Monoclinic Hf4Zr2C3N3 from first principles

This crystal was built from Hf4Ti2C3N3 (Pm; itself made from HfN by substitution) by replacing Ti by Zr.

Method
PBE: plane-wave DFT (VASP), gave the structure
SevenNet-l3i5: machine-learned potential, relaxed for itself

Computing times, on virtual CPUs of a shared server
Method | k-points | One run
PBE (VASP) | 6×11×4 | 80 s on 6 CPUs
r2SCAN (VASP) | 6×11×4 | 2.7 min on 8 CPUs
SevenNet-l3i5 | n/a | 1.1 s on 1 CPU
One run is the wall time to compute the 12-atom cell from scratch, at fixed geometry with those k-points, plus any analysis of its bands, orbitals and charges, which differs between methods.

The density of states is a broadened average over interpolated bands, and can be 20% or more from the value at the Fermi level itself. The formation energy's elemental references include diamond-cubic C.

Structure
data_Hf4Zr2C3N3
_symmetry_space_group_name_H-M 'Pm'
_symmetry_Int_Tables_number 6
_cell_length_a 5.658
_cell_length_b 3.265
_cell_length_c 7.988
_cell_angle_alpha 90
_cell_angle_beta 90.03
_cell_angle_gamma 90
loop_
_atom_site_label
_atom_site_fract_x
_atom_site_fract_y
_atom_site_fract_z
C1 0.6653 0 0.8385
C2 0.1677 0.5 0.838
C3 0.4952 0.5 0.4965
N1 0.0061 0 0.4914
N2 0.8382 0.5 0.1659
N3 0.3281 0 0.1694
Zr1 0.8318 0.5 0.6683
Zr2 0.6651 0 0.3366
Hf1 0.9996 0 0.9959
Hf2 0.5003 0.5 0.9962
Hf3 0.3339 0 0.6676
Hf4 0.1689 0.5 0.3355

Stability
At 0 K, SevenNet-l3i5 finds no imaginary vibration in a supercell of 24 atoms.

Properties
Property | PBE | SevenNet-l3i5
Formation energy (eV/atom) | −1.425 | −1.423
Volume per atom (Å³) | 12.30 | 12.35
Bulk modulus (GPa) | n/a | 238
Density of states within 0.4 eV of E_F (states/eV per atom) | 0.23 | n/a

It has no band gap in PBE, and the states at the Fermi level are mainly Hf d and Zr d.